Relaxed structures: MgCdSi2P4

In MgCdSi2P4, every Si atom was replaced by Ge, Sn or Pb. Each began in the structure of MgCdSi2P4, and the atoms and the lattice relaxed within its symmetry.

MgCdSi2P4 (I-4), relaxed in BEEF-vdW (VASP):
{"group": "I-4", "cell": {"a": 5.742, "c": 10.418}, "sites": [["Cd", "2a", 0, 0, 0], ["Mg", "2c", 0, 0.5, 0.25], ["P", "8g", 0.2045, 0.7546, 0.6277], ["Si", "2b", 0, 0, 0.5], ["Si", "2d", 0, 0.5, 0.75]]}

MgCdGe2P4 (I-4), relaxed in BEEF-vdW (VASP):
{"group": "I-4", "cell": {"a": 5.817, "c": 10.879}, "sites": [["Cd", "2a", 0, 0, 0], ["Ge", "2b", 0, 0, 0.5], ["Ge", "2d", 0, 0.5, 0.75], ["Mg", "2c", 0, 0.5, 0.25], ["P", "8g", 0.2191, 0.7545, 0.6274]]}

MgCdSn2P4 (I-4), relaxed in BEEF-vdW (VASP):
{"group": "I-4", "cell": {"a": 5.98, "c": 11.684}, "sites": [["Cd", "2a", 0, 0, 0], ["Mg", "2c", 0, 0.5, 0.25], ["P", "8g", 0.245, 0.7546, 0.6271], ["Sn", "2b", 0, 0, 0.5], ["Sn", "2d", 0, 0.5, 0.75]]}

MgCdPb2P4 (I-4), relaxed in BEEF-vdW (VASP):
{"group": "I-4", "cell": {"a": 6.069, "c": 12.107}, "sites": [["Cd", "2a", 0, 0, 0], ["Mg", "2c", 0, 0.5, 0.25], ["P", "8g", 0.2399, 0.7458, 0.1268], ["Pb", "2b", 0, 0, 0.5], ["Pb", "2d", 0, 0.5, 0.75]]}

MgCdPb2P4 (I-4), relaxed in LDA (GPAW):
{"group": "I-4", "cell": {"a": 5.893, "c": 11.756}, "sites": [["Cd", "2a", 0, 0, 0], ["Mg", "2c", 0, 0.5, 0.25], ["P", "8g", 0.2393, 0.7492, 0.1253], ["Pb", "2b", 0, 0, 0.5], ["Pb", "2d", 0, 0.5, 0.75]]}

MgCdGe2P4 (I-4), held on the lattice of MgCdSi2P4, relaxed in BEEF-vdW (VASP):
{"group": "I-4", "cell": {"a": 5.742, "c": 10.417}, "sites": [["Cd", "2a", 0, 0, 0], ["Ge", "2b", 0, 0, 0.5], ["Ge", "2d", 0, 0.5, 0.75], ["Mg", "2c", 0, 0.5, 0.25], ["P", "8g", 0.22, 0.7548, 0.6278]]}
